Relaxed structures: Sb2SnSe5

One point defect at a time was put into Sb2SnSe5: Se vacancy (site 1 of 5); Sb vacancy (site 1 of 2). The perfect cell has 32 atoms. Its lattice was held, and the atoms relaxed.

Sb2SnSe5 (P1), relaxed in r2SCAN+rVV10:
32
Lattice="6.6426 -3.3907 6.4682 3.0924 9.1878 6.0629 -8.7905 2.8409 5.8525" pbc="T T T"
Se -1.649 1.702 3.81
Se 1.755 -0.979 4.428
Sb 1.449 3.364 5.021
Se -3.469 4.841 5.696
Se 3.36 4.87 5.903
Se 5.136 -1.419 6.106
Sn -1.998 2.803 6.093
Sn 3.056 9.121 6.097
Sn 4.831 2.831 6.3
Se -6.624 3.192 7.096
Se 0.205 3.221 7.303
Se -3.201 1.372 7.852
Se 1.853 7.691 7.856
Se 3.628 1.401 8.059
Sb -2.72 6.558 8.354
Sb -0.945 0.269 8.557
Sb 4.109 6.587 8.561
Sb 5.884 0.297 8.763
Se -3.611 4.572 9.869
Se 3.218 4.601 10.075
Se -1.981 8.18 10.285
Se -0.206 1.891 10.487
Se 6.623 1.92 10.694
Sb -0.513 6.234 11.08
Sb 1.262 -0.055 11.283
Sb 6.316 6.263 11.287
Se 1.399 7.74 11.962
Sn 2.87 5.701 12.359
Se -1.757 6.09 13.362
Se 5.072 6.119 13.568
Se 1.666 4.271 14.118
Se 1.257 7.47 16.134

A neutral Se vacancy (site 1 of 5) in Sb2SnSe5 (P1), 32-atom cell, relaxed in r2SCAN+D3(BJ):
31
Lattice="6.648 -3.3967 6.4623 3.0646 9.1879 6.08 -8.83 2.8662 5.891" pbc="T T T"
Se -1.592 1.659 3.978
Se 0.009 5.266 4.29
Se 1.704 -0.835 4.35
Sb 1.39 3.331 5.256
Se -3.635 4.73 5.596
Se 5.161 -1.368 6.022
Se 3.358 4.838 6.007
Sn -2.092 2.789 6.238
Sn 4.821 2.781 6.347
Se -6.756 3.449 6.869
Se 0.077 3.357 7.496
Se 1.762 7.717 7.822
Se 3.652 1.368 8.148
Se -2.996 1.379 8.187
Sb -2.815 6.492 8.357
Sb 4.042 6.678 8.539
Sb -0.712 0.173 8.7
Sb 5.887 0.224 8.871
Se -3.768 4.591 9.914
Se 3.19 4.68 10.047
Se -2.002 8.138 10.224
Sb 1.163 -0.279 11.118
Sb -0.539 6.217 11.093
Sb 6.266 6.412 11.178
Se 1.33 7.747 12.021
Sn 2.859 5.74 12.357
Sn 9.579 5.698 12.478
Se -1.784 6.078 13.376
Se 5.095 6.163 13.491
Se 1.647 4.307 14.102
Se 1.221 7.416 16.129

A neutral Se vacancy (site 1 of 5) in Sb2SnSe5 (P1), 32-atom cell, relaxed in rVV10:
31
Lattice="6.7434 -3.5054 6.6342 2.8527 8.7211 6.105 -8.9934 2.8898 6.0497" pbc="T T T"
Se -1.675 1.461 4.069
Se -0.076 5.164 4.353
Se 1.77 -0.759 4.516
Sb 1.271 3.137 5.331
Se -3.72 4.673 5.599
Se 3.382 4.625 5.944
Se 5.349 -1.412 6.072
Sn -2.233 2.655 6.361
Sn 4.745 2.469 6.467
Se -6.857 3.268 7.063
Se -0.007 3.221 7.665
Se 1.457 7.293 7.976
Se 3.517 1.118 8.357
Se -3.212 1.286 8.386
Sb -3.052 6.224 8.513
Sb 3.81 6.243 8.69
Sb -0.862 0.084 8.93
Sb 5.839 -0.019 9.061
Se -3.886 4.25 10.159
Se 3.024 4.138 10.262
Se -2.143 7.908 10.402
Sb -0.759 5.869 11.302
Sb 6.107 5.927 11.329
Sb 1.092 -0.468 11.362
Se 1.247 7.382 12.16
Sn 2.68 5.256 12.602
Sn 9.427 5.061 12.674
Se 4.988 5.68 13.745
Se -1.964 5.801 13.683
Se 1.409 3.921 14.464
Se 0.888 6.777 16.413

A neutral Se vacancy (site 1 of 5) in Sb2SnSe5 (P1), 32-atom cell, relaxed in r2SCAN+rVV10:
31
Lattice="6.6426 -3.3907 6.4682 3.0924 9.1878 6.0629 -8.7905 2.8409 5.8525" pbc="T T T"
Se -1.564 1.647 3.958
Se 0.023 5.26 4.281
Se 1.706 -0.835 4.351
Sb 1.408 3.322 5.24
Se -3.607 4.721 5.571
Se 5.162 -1.36 6.025
Se 3.37 4.841 5.992
Sn -2.071 2.777 6.218
Sn 4.832 2.784 6.341
Se -6.716 3.417 6.841
Se 0.096 3.344 7.484
Se 1.785 7.716 7.811
Se 3.66 1.373 8.144
Se -2.978 1.361 8.164
Sb -2.773 6.48 8.315
Sb 4.073 6.679 8.517
Sb -0.686 0.163 8.671
Sb 5.901 0.229 8.859
Se -3.716 4.568 9.868
Se 3.237 4.672 10.025
Se -1.965 8.122 10.193
Sb -0.492 6.2 11.047
Sb 1.192 -0.291 11.089
Sb 6.3 6.412 11.157
Se 1.368 7.742 11.981
Sn 2.896 5.737 12.332
Sn 9.601 5.702 12.472
Se -1.732 6.05 13.335
Se 5.13 6.16 13.472
Se 1.678 4.301 14.073
Se 1.286 7.394 16.085

A neutral Sb vacancy (site 1 of 2) in Sb2SnSe5 (P1), 32-atom cell, spin-polarized, relaxed in r2SCAN+D3(BJ):
31
Lattice="6.648 -3.3967 6.4623 3.0646 9.1879 6.08 -8.83 2.8662 5.891" pbc="T T T"
Se -1.33 1.749 3.757
Se 0.07 5.364 4.325
Se 1.661 -0.757 4.534
Sb -5.4 2.715 4.942
Sb 1.375 3.389 5.325
Se -3.639 4.579 5.543
Se 5.219 -1.303 6.003
Sn -2.043 2.657 6.059
Se 3.309 4.935 6.132
Sn 2.916 9.16 6.174
Sn 4.852 2.931 6.362
Se -6.767 3.468 7.04
Se -3.414 0.853 7.193
Se -0.035 3.285 7.507
Se 1.715 7.733 7.922
Se 3.755 1.481 8.162
Sb -2.746 6.562 8.36
Sb 4.026 6.788 8.679
Sb 6.058 0.428 8.784
Se -0.394 0.276 9.59
Se -3.671 4.681 9.958
Se 3.083 4.87 10.226
Se -2.017 8.226 10.251
Sb -0.474 6.434 11.225
Sb 6.271 6.488 11.268
Se 1.313 8.07 12.198
Sn 2.888 5.971 12.552
Se -1.789 6.329 13.455
Se 5.188 6.212 13.618
Se 1.693 4.379 14.178
Se 1.429 7.548 16.282

A neutral Sb vacancy (site 1 of 2) in Sb2SnSe5 (P1), 32-atom cell, spin-polarized, relaxed in rVV10:
31
Lattice="6.7434 -3.5054 6.6342 2.8527 8.7211 6.105 -8.9934 2.8898 6.0497" pbc="T T T"
Se -1.402 1.569 3.966
Se 1.599 -0.735 4.803
Sb -5.554 2.689 5.002
Sb 1.277 3.215 5.481
Se -3.731 4.614 5.514
Se 5.399 -1.372 6.04
Se 3.404 4.686 6.127
Sn -2.178 2.646 6.245
Sn 2.676 8.625 6.185
Sn 4.802 2.512 6.414
Se -6.891 3.376 7.233
Se -3.622 0.848 7.424
Se -0.14 3.304 7.746
Se 1.409 7.249 8.024
Se 3.678 1.234 8.411
Sb -3.048 6.211 8.462
Sb 3.774 6.308 8.858
Sb 6.043 0.126 9.001
Se -0.495 0.198 9.815
Se -4.007 4.274 10.094
Se -2.231 7.915 10.394
Se 2.828 4.346 10.45
Se 6.844 1.764 10.975
Sb -0.588 6.102 11.298
Sb 6.111 5.991 11.389
Se 1.079 7.784 12.561
Sn 2.738 5.581 12.816
Se -1.89 5.847 13.606
Se 5.17 5.575 13.843
Se 1.46 3.998 14.51
Se 1.128 6.927 16.54

A neutral Sb vacancy (site 1 of 2) in Sb2SnSe5 (P1), 32-atom cell, spin-polarized, relaxed in r2SCAN+rVV10:
31
Lattice="6.6426 -3.3907 6.4682 3.0924 9.1878 6.0629 -8.7905 2.8409 5.8525" pbc="T T T"
Se -1.312 1.739 3.743
Se 0.08 5.358 4.317
Se 1.661 -0.763 4.534
Sb -5.364 2.702 4.898
Sb 1.394 3.381 5.307
Se -3.611 4.576 5.519
Se 5.219 -1.297 6.008
Sn -2.024 2.65 6.047
Se 3.322 4.936 6.115
Sn 2.943 9.158 6.165
Sn 4.868 2.934 6.353
Se -6.726 3.437 7.008
Se -3.407 0.847 7.173
Se -0.013 3.272 7.495
Se 1.74 7.726 7.911
Se 3.764 1.49 8.157
Sb -2.7 6.549 8.317
Sb 4.059 6.784 8.655
Sb 6.066 0.429 8.777
Se -0.377 0.268 9.559
Se -3.617 4.656 9.91
Se 3.13 4.858 10.203
Se -1.984 8.212 10.219
Sb -0.423 6.425 11.18
Sb 6.309 6.484 11.241
Se 1.355 8.068 12.167
Sn 2.928 5.965 12.526
Se -1.735 6.303 13.414
Se 5.23 6.198 13.595
Se 1.727 4.372 14.148
Se 1.492 7.526 16.239
